Relaxed structures: BaGe3

In BaGe3, a fraction x of the Ge atoms was replaced by Sn. Every composition used one cell of 16 atoms with 12 of these sites, and the atoms and the lattice relaxed.

BaGe3 (I4/mmm), relaxed in r2SCAN:
{"group": "I4/mmm", "cell": {"a": 7.791, "c": 12.921}, "sites": [["Ba", "4d", 0, 0.5, 0.25], ["Ba", "4e", 0, 0, 0.1758], ["Ge", "8i", 0, 0.3411, 0], ["Ge", "16m", 0.1819, 0.1819, 0.402]]}

BaGe3 (I4/mmm), relaxed in PBEsol:
{"group": "I4/mmm", "cell": {"a": 7.664, "c": 12.758}, "sites": [["Ba", "4d", 0, 0.5, 0.25], ["Ba", "4e", 0, 0, 0.1754], ["Ge", "8i", 0, 0.3378, 0], ["Ge", "16m", 0.1804, 0.1804, 0.3992]]}

BaGe3 (I4/mmm), relaxed in HSEsol:
{"group": "I4/mmm", "cell": {"a": 7.643, "c": 12.804}, "sites": [["Ba", "4d", 0, 0.5, 0.25], ["Ba", "4e", 0, 0, 0.1768], ["Ge", "8i", 0, 0.3398, 0], ["Ge", "16m", 0.1811, 0.1811, 0.4008]]}

BaGe3 (I4/mmm), relaxed in HSE06:
{"group": "I4/mmm", "cell": {"a": 7.744, "c": 12.929}, "sites": [["Ba", "4d", 0, 0.5, 0.25], ["Ba", "4e", 0, 0, 0.1761], ["Ge", "8i", 0, 0.3405, 0], ["Ge", "16m", 0.1809, 0.1809, 0.4012]]}

BaSn2Ge (I-42m), relaxed in PBEsol:
{"group": "I-42m", "cell": {"a": 8.299, "c": 13.066}, "sites": [["Ba", "4d", 0, 0.5, 0.25], ["Ba", "4e", 0, 0, 0.1751], ["Ge", "8i", 0.1896, 0.1896, 0.619], ["Sn", "8f", 0, 0.3231, 0], ["Sn", "8i", 0.1622, 0.1622, 0.4044]]}

BaSn2Ge (I-42m), relaxed in HSEsol:
{"group": "I-42m", "cell": {"a": 8.302, "c": 13.092}, "sites": [["Ba", "4d", 0, 0.5, 0.25], ["Ba", "4e", 0, 0, 0.1748], ["Ge", "8i", 0.1888, 0.1888, 0.6175], ["Sn", "8f", 0, 0.3251, 0], ["Sn", "8i", 0.1617, 0.1617, 0.407]]}

BaSn2Ge (I-42m), relaxed in HSE06:
{"group": "I-42m", "cell": {"a": 8.423, "c": 13.229}, "sites": [["Ba", "4d", 0, 0.5, 0.25], ["Ba", "4e", 0, 0, 0.1743], ["Ge", "8i", 0.1888, 0.1888, 0.6174], ["Sn", "8f", 0, 0.326, 0], ["Sn", "8i", 0.161, 0.161, 0.4087]]}

Ba4Sn11Ge (Imm2), relaxed in PBEsol:
{"group": "Imm2", "cell": {"a": 8.45, "b": 13.199, "c": 8.509}, "sites": [["Ba", "4d", 0, 0.1667, 0.004], ["Ba", "4d", 0, 0.2493, 0.4997], ["Ge", "2a", 0, 0, 0.3296], ["Sn", "2a", 0, 0, 0.6535], ["Sn", "4c", 0.1708, 0.5, 0.4994], ["Sn", "8e", 0.1823, 0.3849, 0.183], ["Sn", "8e", 0.1859, 0.3869, 0.8197]]}

BaSn3 (I4/mmm), relaxed in r2SCAN:
{"group": "I4/mmm", "cell": {"a": 8.677, "c": 13.51}, "sites": [["Ba", "4d", 0, 0.5, 0.25], ["Ba", "4e", 0, 0, 0.1695], ["Sn", "8i", 0, 0.3325, 0], ["Sn", "16m", 0.1811, 0.1811, 0.3892]]}

BaSn3 (I4/mmm), relaxed in PBEsol:
{"group": "I4/mmm", "cell": {"a": 8.551, "c": 13.221}, "sites": [["Ba", "4d", 0, 0.5, 0.25], ["Ba", "4e", 0, 0, 0.1684], ["Sn", "8i", 0, 0.3294, 0], ["Sn", "16m", 0.1816, 0.1816, 0.3854]]}
